Crystal record: Hg3Zn2STe4 (Cm)

This crystal was built from Cd3Zn2STe4 (Cm; itself made from CdTe by substitution) by replacing Cd by Hg.

How was it computed?
We optimised the atoms and lattice with plane-wave r2SCAN in our DFT code, keeping the symmetry. We then ran G0W0@r2SCAN (VASP) on the result. For comparison we relaxed it with PBEsol (our DFT code).

Computing times, on virtual CPUs of a shared AMD EPYC server
Method | k-points | One run
r2SCAN (our DFT code) | 6×6×6 | 2.6 min on 2 CPUs
PBEsol (our DFT code) | 6×6×6 | 3.1 min on 1 CPU
B1WC (VASP) | 3×3×3 | not given
HSE06 (our DFT code) | 4×4×4 | 79 s on 4 CPUs
G0W0@r2SCAN (VASP) | 2×2×2 | not given
One run is the wall time to compute the 10-atom cell from scratch, at fixed geometry with those k-points, plus any analysis of its bands, orbitals and charges, which differs between methods. Semilocal runs correct the energies, forces and stresses of HSE06 (our DFT code) for a coarse k-mesh, and a single run's time leaves them out.

The G0W0@r2SCAN gap is rough, as its basis and k-mesh aren't fully converged. Spin-orbit coupling is left out of the properties listed below, though the crystal holds Hg and Te. The formation energy's elemental references include the S8 molecule.

Where are the atoms?
The crystal is monoclinic (Cm). Its primitive cell in extended XYZ format, in Å:
10
Lattice="0 0 -4.4227 -5.1513 -5.2018 2.2114 -8.1059 5.1952 2.2114" pbc="T T T"
S -4.396 1.425 -2.211
Zn -13.221 -0.017 0
Zn -3.725 -0.798 -2.211
Hg -7.418 -2.331 0
Hg -9.683 1.221 2.211
Hg -5.755 1.929 0
Te -11.866 -0.592 2.211
Te -5.691 -2.629 -2.211
Te -8.121 0.424 0
Te -2.301 -1.269 0

What is known of its stability?
At 0 K, r2SCAN finds no imaginary vibration at the zone centre.

What does the calculation predict?
Property | Method and value
Band gap (eV) | r2SCAN gives 0.21, G0W0@r2SCAN gives 0.59, PBEsol gives 0.00
Formation energy (eV/atom) | r2SCAN gives −0.354, PBEsol gives −0.261
Volume per atom (Å³) | r2SCAN gives 30.48, PBEsol gives 29.69
Bulk modulus (GPa) | PBEsol gives 47
Shear modulus (GPa) | PBEsol gives 18
Debye temperature from elasticity (K) | PBEsol gives 170

The r2SCAN gap is so narrow that the bands may be crossed or inverted.